Orthorhombic AgNi3F7 from first principles

The starting structure is that of NaCu3F7 (C2/c), with Cu replaced by Ni, and Na replaced by Ag.

VASP relaxed the atoms and the lattice in PBE+U, with PBE PAW potentials (F, Ni_pv, Ag), a 520 eV cutoff, Gaussian smearing of 0.05 eV, U = 6.2 eV on Ni d and 4×4×4 k-points along the computed cell's own vectors. r2SCAN was run once at that geometry, with no U, from the same starting spins. The spins are collinear and spin–orbit coupling is left out, so no moment has an orbital part. An atom's moment is the part within a sphere round it, so the atoms' moments needn't add up to the cell's. In a test, such moments on V to Ni lay typically 0.2 to 0.4 μB from measured ordered moments. In a test, a search of spin orders like the one below ended with antiparallel spins for three in four known antiferromagnets, and with parallel ones for seven in eight ferromagnets.

Computing times, on virtual CPUs of a shared Intel Xeon server
Method | k-points | Work | Runs | Total CPU time
PBE+U (VASP) | 4×4×4 | 1 cell of 22 atoms, relaxed | 6 | 8.6 h
r2SCAN (VASP) | 4×4×4 | 1 cell of 22 atoms, fixed geometry | 1 | 4 h
A total includes any relaxation, mostly from another method's geometry, and further runs for band edges, spin states, other properties or references, whose cells and meshes can differ.

A machine-learned potential finds that the relaxed structure, once disturbed, distorts and gains about 20 meV per atom or more. The PBE+U formation energy is against the pure elements, each relaxed by the same method but with no U on Ni. It includes the fitted corrections of Wang et al. (2021) that the Materials Project uses: −0.462 eV for each F and −2.541 eV for each Ni. In a test on known compounds, such values lay typically 0.05 eV per atom from measured enthalpies, and over 0.18 in one case of ten. It doesn't show whether the crystal is stable against other compounds.

Net spin moment of the 22-atom cell: PBE+U gives 0.00 μB, r2SCAN gives 0.00 μB
Formation energy: PBE+U gives −2.067 eV/atom
Volume: PBE+U gives 12.36 Å³ per atom

In PBE+U the state given has antiparallel spins that cancel, and a gap at the computed k-points. Its spins started with sizes of 3 μB on Ni. The crystal was first relaxed from a start with parallel spins, and two other patterns of signs were then tried at that geometry. The lower lay 8 meV per atom of Ni below the first state, so it was relaxed in its turn and is the one given. The first had parallel spins, with a net moment of 12.00 μB for this cell. So small a difference leaves the true order open. The relaxation kept the symmetry of the atoms and their starting spins. Any distortions of under 0.02 Å were then averaged out. The crystal started in the space group C2/c and ended in Imma. That change may belong to this one state at 0 K, and need not be seen in a sample.

The crystal is orthorhombic (Imma). Its 22-atom cell in JSON:
{"lattice_angstrom": [[6.3777, -3.6576, -0.0335], [6.3777, 3.6576, -0.0335], [-3.7621, 0.0, 5.8503]], "species": ["F", "F", "F", "F", "F", "F", "F", "F", "F", "F", "F", "F", "F", "F", "Ni", "Ni", "Ni", "Ni", "Ni", "Ni", "Ag", "Ag"], "fractional": [[0.9045, 0.0955, 0.25], [0.0955, 0.9045, 0.75], [0.3301, 0.3153, 0.0727], [0.6847, 0.6699, 0.4273], [0.6699, 0.6847, 0.9273], [0.3153, 0.3301, 0.5727], [0.3352, 0.9406, 0.1591], [0.0594, 0.6648, 0.3409], [0.0594, 0.6648, 0.8833], [0.3352, 0.9406, 0.6167], [0.9406, 0.3352, 0.1167], [0.6648, 0.0594, 0.3833], [0.9406, 0.3352, 0.6591], [0.6648, 0.0594, 0.8409], [0.5, 0.0, 0.5], [0.0, 0.5, 0.0], [0.0, 0.0, 0.5], [0.0, 0.0, 0.0], [0.0, 0.5, 0.5], [0.5, 0.0, 0.0], [0.5, 0.5, 0.0], [0.5, 0.5, 0.5]]}

Spin moments in μB, in the same order of atoms:
PBE+U: 0.00 0.00 0.00 0.00 0.00 0.00 −0.02 0.03 −0.02 0.03 −0.02 0.03 0.03 −0.02 1.84 1.84 1.83 −1.83 −1.85 −1.85 0.00 0.00
r2SCAN: 0.00 0.00 0.00 0.00 0.00 0.00 −0.03 0.04 −0.03 0.04 −0.03 0.04 0.04 −0.03 1.75 1.75 1.74 −1.74 −1.77 −1.77 0.00 0.00